Relaxed structures: WN

In WN, one N atom in 18 was replaced by B, As or Se. All runs used one cell of 36 atoms, in which the atoms and the lattice relaxed.

WN (started in P-6m2), relaxed in r2SCAN+rVV10:
{"group": "P3m1", "cell": {"a": 2.847, "c": 2.885}, "sites": [["N", "1b", "1/3", "2/3", 0.4999], ["W", "1a", 0, 0, 0.0001]]}

WN (P-6m2), relaxed in HSE12s:
{"group": "P-6m2", "cell": {"a": 2.834, "c": 2.862}, "sites": [["N", "1d", "1/3", "2/3", 0.5], ["W", "1a", 0, 0, 0]]}

B substituting for N in WN (P-6m2), 1 in 18, relaxed in r2SCAN:
{"group": "R3m", "cell": {"a": 8.595, "c": 17.267}, "sites": [["B", "3a", 0, 0, 0.0276], ["N", "3a", 0, 0, 0.1941], ["N", "3a", 0, 0, 0.3619], ["N", "3a", 0, 0, 0.5297], ["N", "3a", 0, 0, 0.6963], ["N", "3a", 0, 0, 0.8616], ["N", "18c", 0.0007, 0.3324, 0.1942], ["N", "18c", 0.0021, 0.3342, 0.3608], ["W", "9b", 0.2211, 0.1106, 0.2775], ["W", "9b", 0.2213, 0.4426, 0.6114], ["W", "9b", 0.2216, 0.4433, 0.7774], ["W", "9b", 0.2218, 0.1109, 0.4444], ["W", "9b", 0.2221, 0.4441, 0.4445], ["W", "9b", 0.2222, 0.4443, 0.2777]]}

B substituting for N in WN (P-6m2), 1 in 18, relaxed in PBEsol:
{"group": "R3m", "cell": {"a": 8.562, "c": 17.189}, "sites": [["B", "3a", 0, 0, 0.6942], ["N", "3a", 0, 0, 0.028], ["N", "3a", 0, 0, 0.1956], ["N", "3a", 0, 0, 0.3624], ["N", "3a", 0, 0, 0.5281], ["N", "3a", 0, 0, 0.8604], ["N", "18c", 0.0008, 0.335, 0.5277], ["N", "18c", 0.0018, 0.3342, 0.0277], ["W", "9b", 0.221, 0.442, 0.2779], ["W", "9b", 0.2214, 0.4427, 0.4443], ["W", "9b", 0.2215, 0.1108, 0.9442], ["W", "9b", 0.2219, 0.1109, 0.111], ["W", "9b", 0.222, 0.4441, 0.1112], ["W", "9b", 0.2222, 0.4443, 0.9444]]}

B substituting for N in WN (P-6m2), 1 in 18, relaxed in r2SCAN+rVV10:
{"group": "R3m", "cell": {"a": 8.575, "c": 17.244}, "sites": [["B", "3a", 0, 0, 0.0275], ["N", "3a", 0, 0, 0.194], ["N", "3a", 0, 0, 0.3619], ["N", "3a", 0, 0, 0.5296], ["N", "3a", 0, 0, 0.6963], ["N", "3a", 0, 0, 0.8617], ["N", "18c", 0.0007, 0.3324, 0.1942], ["N", "18c", 0.0022, 0.3342, 0.3608], ["W", "9b", 0.2211, 0.1106, 0.2775], ["W", "9b", 0.2213, 0.4425, 0.6114], ["W", "9b", 0.2216, 0.4431, 0.7774], ["W", "9b", 0.222, 0.111, 0.4444], ["W", "9b", 0.222, 0.444, 0.4446], ["W", "9b", 0.2222, 0.4443, 0.2777]]}

B substituting for N in WN (P-6m2), 1 in 18, relaxed in HSE06:
{"group": "R3m", "cell": {"a": 8.554, "c": 17.22}, "sites": [["B", "3a", 0, 0, 0.0285], ["N", "3a", 0, 0, 0.1963], ["N", "3a", 0, 0, 0.3678], ["N", "3a", 0, 0, 0.5355], ["N", "3a", 0, 0, 0.7019], ["N", "3a", 0, 0, 0.866], ["N", "18c", 0.0005, 0.332, 0.1922], ["N", "18c", 0.0014, 0.3336, 0.3588], ["W", "9b", 0.2192, 0.1096, 0.2772], ["W", "9b", 0.2204, 0.4408, 0.7774], ["W", "9b", 0.2206, 0.4413, 0.4447], ["W", "9b", 0.221, 0.4421, 0.1108], ["W", "9b", 0.2216, 0.4433, 0.6116], ["W", "9b", 0.2218, 0.4436, 0.2777]]}

As substituting for N in WN (P-6m2), 1 in 18, relaxed in r2SCAN:
{"group": "R3m", "cell": {"a": 8.694, "c": 17.49}, "sites": [["As", "3a", 0, 0, 0.6896], ["N", "3a", 0, 0, 0.0259], ["N", "3a", 0, 0, 0.1864], ["N", "3a", 0, 0, 0.3557], ["N", "3a", 0, 0, 0.515], ["N", "3a", 0, 0, 0.864], ["N", "18c", 0.005, 0.3339, 0.0313], ["N", "18c", 0.0052, 0.3336, 0.8624], ["W", "9b", 0.2066, 0.4132, 0.2728], ["W", "9b", 0.214, 0.428, 0.4489], ["W", "9b", 0.2181, 0.4361, 0.946], ["W", "9b", 0.22, 0.11, 0.1109], ["W", "9b", 0.2216, 0.4432, 0.111], ["W", "9b", 0.2222, 0.4444, 0.6107]]}

As substituting for N in WN (P-6m2), 1 in 18, relaxed in PBEsol:
{"group": "R3m", "cell": {"a": 8.655, "c": 17.38}, "sites": [["As", "3a", 0, 0, 0.0263], ["N", "3a", 0, 0, 0.2013], ["N", "3a", 0, 0, 0.3624], ["N", "3a", 0, 0, 0.5258], ["N", "3a", 0, 0, 0.693], ["N", "3a", 0, 0, 0.8524], ["N", "18c", 0.0049, 0.334, 0.3618], ["N", "18c", 0.0055, 0.3348, 0.1946], ["W", "9b", 0.2094, 0.4189, 0.6061], ["W", "9b", 0.2125, 0.425, 0.7831], ["W", "9b", 0.2197, 0.1099, 0.4446], ["W", "9b", 0.2202, 0.4404, 0.2781], ["W", "9b", 0.2214, 0.4428, 0.4435], ["W", "9b", 0.222, 0.4441, 0.9446]]}

As substituting for N in WN (P-6m2), 1 in 18, relaxed in r2SCAN+rVV10:
{"group": "R3m", "cell": {"a": 8.671, "c": 17.447}, "sites": [["As", "3a", 0, 0, 0.0242], ["N", "3a", 0, 0, 0.1987], ["N", "3a", 0, 0, 0.3602], ["N", "3a", 0, 0, 0.5226], ["N", "3a", 0, 0, 0.6908], ["N", "3a", 0, 0, 0.8499], ["N", "18c", 0.0049, 0.3337, 0.3635], ["N", "18c", 0.0053, 0.3341, 0.1953], ["W", "9b", 0.2076, 0.4152, 0.6062], ["W", "9b", 0.2134, 0.4268, 0.7825], ["W", "9b", 0.2188, 0.4377, 0.2789], ["W", "9b", 0.2194, 0.1097, 0.4444], ["W", "9b", 0.2215, 0.443, 0.4441], ["W", "9b", 0.2221, 0.4442, 0.9441]]}

As substituting for N in WN (P-6m2), 1 in 18, relaxed in HSE12s:
{"group": "R3m", "cell": {"a": 8.622, "c": 17.401}, "sites": [["As", "3a", 0, 0, 0.6873], ["N", "3a", 0, 0, 0.0228], ["N", "3a", 0, 0, 0.1838], ["N", "3a", 0, 0, 0.3549], ["N", "3a", 0, 0, 0.5145], ["N", "3a", 0, 0, 0.8581], ["N", "18c", 0.0045, 0.3339, 0.0331], ["N", "18c", 0.0054, 0.3336, 0.8629], ["W", "9b", 0.2049, 0.4099, 0.2728], ["W", "9b", 0.2156, 0.4311, 0.4486], ["W", "9b", 0.2168, 0.4335, 0.9466], ["W", "9b", 0.2193, 0.1097, 0.1105], ["W", "9b", 0.2212, 0.4423, 0.6108], ["W", "9b", 0.2217, 0.4435, 0.1116]]}

As substituting for N in WN (P-6m2), 1 in 18, relaxed in HSE06:
{"group": "R3m", "cell": {"a": 8.648, "c": 17.468}, "sites": [["As", "3a", 0, 0, 0.02], ["N", "3a", 0, 0, 0.1892], ["N", "3a", 0, 0, 0.3544], ["N", "3a", 0, 0, 0.5151], ["N", "3a", 0, 0, 0.6873], ["N", "3a", 0, 0, 0.8471], ["N", "18c", 0.0045, 0.3341, 0.3673], ["N", "18c", 0.0056, 0.3336, 0.1967], ["W", "9b", 0.2046, 0.4093, 0.6061], ["W", "9b", 0.2162, 0.4323, 0.7819], ["W", "9b", 0.2163, 0.4325, 0.2802], ["W", "9b", 0.2196, 0.1098, 0.4437], ["W", "9b", 0.2205, 0.441, 0.9441], ["W", "9b", 0.2219, 0.4438, 0.445]]}

Se substituting for N in WN (P-6m2), 1 in 18, relaxed in r2SCAN:
{"group": "R3m", "cell": {"a": 8.686, "c": 17.509}, "sites": [["N", "3a", 0, 0, 0.0308], ["N", "3a", 0, 0, 0.1969], ["N", "3a", 0, 0, 0.3629], ["N", "3a", 0, 0, 0.5215], ["N", "3a", 0, 0, 0.8708], ["N", "18c", 0.0007, 0.3386, 0.6936], ["N", "18c", 0.0068, 0.3369, 0.8599], ["Se", "3a", 0, 0, 0.6948], ["W", "9b", 0.2091, 0.4183, 0.2727], ["W", "9b", 0.2107, 0.4215, 0.4508], ["W", "9b", 0.2166, 0.1083, 0.1114], ["W", "9b", 0.2195, 0.439, 0.9446], ["W", "9b", 0.2212, 0.4425, 0.1099], ["W", "9b", 0.2215, 0.443, 0.611]]}

Se substituting for N in WN (P-6m2), 1 in 18, relaxed in PBEsol:
{"group": "R3m", "cell": {"a": 8.648, "c": 17.423}, "sites": [["N", "3a", 0, 0, 0.2039], ["N", "3a", 0, 0, 0.3645], ["N", "3a", 0, 0, 0.5288], ["N", "3a", 0, 0, 0.6956], ["N", "3a", 0, 0, 0.856], ["N", "18c", 0.0046, 0.3335, 0.3601], ["N", "18c", 0.0065, 0.3367, 0.1935], ["Se", "3a", 0, 0, 0.0283], ["W", "9b", 0.2103, 0.4206, 0.6057], ["W", "9b", 0.2114, 0.4227, 0.7843], ["W", "9b", 0.219, 0.1095, 0.4448], ["W", "9b", 0.2205, 0.441, 0.2776], ["W", "9b", 0.2213, 0.4426, 0.443], ["W", "9b", 0.2219, 0.4438, 0.9452]]}

Se substituting for N in WN (P-6m2), 1 in 18, relaxed in r2SCAN+rVV10:
{"group": "R3m", "cell": {"a": 8.661, "c": 17.49}, "sites": [["N", "3a", 0, 0, 0.2026], ["N", "3a", 0, 0, 0.3631], ["N", "3a", 0, 0, 0.53], ["N", "3a", 0, 0, 0.696], ["N", "3a", 0, 0, 0.855], ["N", "18c", 0.0007, 0.3384, 0.0273], ["N", "18c", 0.0071, 0.3369, 0.1934], ["Se", "3a", 0, 0, 0.0276], ["W", "9b", 0.2091, 0.4183, 0.6059], ["W", "9b", 0.2116, 0.4232, 0.7844], ["W", "9b", 0.2158, 0.1079, 0.4446], ["W", "9b", 0.2193, 0.4387, 0.278], ["W", "9b", 0.2214, 0.4427, 0.9444], ["W", "9b", 0.2215, 0.443, 0.4433]]}

Se substituting for N in WN (P-6m2), 1 in 18, relaxed in HSE12s:
{"group": "R3m", "cell": {"a": 8.626, "c": 17.402}, "sites": [["N", "3a", 0, 0, 0.0293], ["N", "3a", 0, 0, 0.204], ["N", "3a", 0, 0, 0.3668], ["N", "3a", 0, 0, 0.5333], ["N", "3a", 0, 0, 0.872], ["N", "18c", 0.0007, 0.3379, 0.6901], ["N", "18c", 0.0104, 0.3417, 0.8583], ["Se", "3a", 0, 0, 0.7011], ["W", "9b", 0.2076, 0.4153, 0.4529], ["W", "9b", 0.208, 0.104, 0.1117], ["W", "9b", 0.213, 0.4259, 0.2728], ["W", "9b", 0.2199, 0.4398, 0.109], ["W", "9b", 0.2204, 0.4408, 0.9445], ["W", "9b", 0.2209, 0.4418, 0.61]]}

Se substituting for N in WN (P-6m2), 1 in 18, relaxed in HSE06:
{"group": "R3m", "cell": {"a": 8.644, "c": 17.483}, "sites": [["N", "3a", 0, 0, 0.0317], ["N", "3a", 0, 0, 0.2042], ["N", "3a", 0, 0, 0.3674], ["N", "3a", 0, 0, 0.5348], ["N", "3a", 0, 0, 0.8735], ["N", "18c", 0.0004, 0.3379, 0.6894], ["N", "18c", 0.0097, 0.3417, 0.858], ["Se", "3a", 0, 0, 0.7016], ["W", "9b", 0.2075, 0.4151, 0.4529], ["W", "9b", 0.2106, 0.1053, 0.1119], ["W", "9b", 0.2135, 0.4271, 0.2728], ["W", "9b", 0.2195, 0.439, 0.1085], ["W", "9b", 0.2205, 0.441, 0.9442], ["W", "9b", 0.2213, 0.4426, 0.6106]]}
